Crystal record: WV3Se4Te4 (P3m1)

WV3Se4Te4 was modelled from WMo3Se4Te4 (P3m1; itself made from MoTe2 by substitution) by replacing Mo by V.

How was it computed?
The geometry is from rVV10 (our DFT code, 420 eV cutoff) under symmetry constraints. Single-point runs followed with LDA (VASP).

Computing times, on virtual CPUs of a shared Intel Xeon (Granite Rapids) server
Method | k-points | One run
rVV10 (our DFT code) | 10×10×1 | 96 s on 6 CPUs
LDA (VASP) | 10×10×1 | not given
HSE06 (our DFT code) | 6×6×1 | 10 min on 6 CPUs
One run is the wall time to compute the 12-atom cell from scratch, at fixed geometry with those k-points, plus any analysis of its bands, orbitals and charges, which differs between methods.

The density of states is a broadened average over interpolated bands, and can be 20% or more from the value at the Fermi level itself. Bulk WV3Se4Te4 was computed with parallel spins. At its relaxed geometry under rVV10, the lower of two antiparallel starts ends within 15 meV per magnetic atom, so the true order is left open. The geometry comes from the rVV10 functional, which tends to make lattice constants too large, by up to about 3%.

What does the calculation predict?
Formation energy (eV/atom): rVV10 gives −0.367
Spin moment per atom (μB): rVV10 gives 0.23, LDA gives 0.20
Volume per atom (Å³): rVV10 gives 23.80
Density of states within 0.4 eV of E_F (states/eV per atom): rVV10 gives 0.43, LDA gives 0.54

It has no band gap in rVV10, and the states at the Fermi level are mainly V d.

Where are the atoms?
data_WV3Se4Te4
_symmetry_space_group_name_H-M 'P3m1'
_symmetry_Int_Tables_number 156
_cell_length_a 3.496
_cell_length_b 3.496
_cell_length_c 26.974
_cell_angle_alpha 90
_cell_angle_beta 90
_cell_angle_gamma 120
loop_
_atom_site_label
_atom_site_fract_x
_atom_site_fract_y
_atom_site_fract_z
Se1 0.3333 0.6667 0.9429
Se2 0.6667 0.3333 0.1901
Se3 0.3333 0.6667 0.4286
Se4 0.3333 0.6667 0.3065
V1 0.6667 0.3333 0.8872
V2 0.3333 0.6667 0.6197
V3 0.3333 0.6667 0.1344
Te1 0.6667 0.3333 0.6865
Te2 0.3333 0.6667 0.8184
Te3 0.6667 0.3333 0.5527
Te4 0.6667 0.3333 0.0655
W1 0.6667 0.3333 0.3675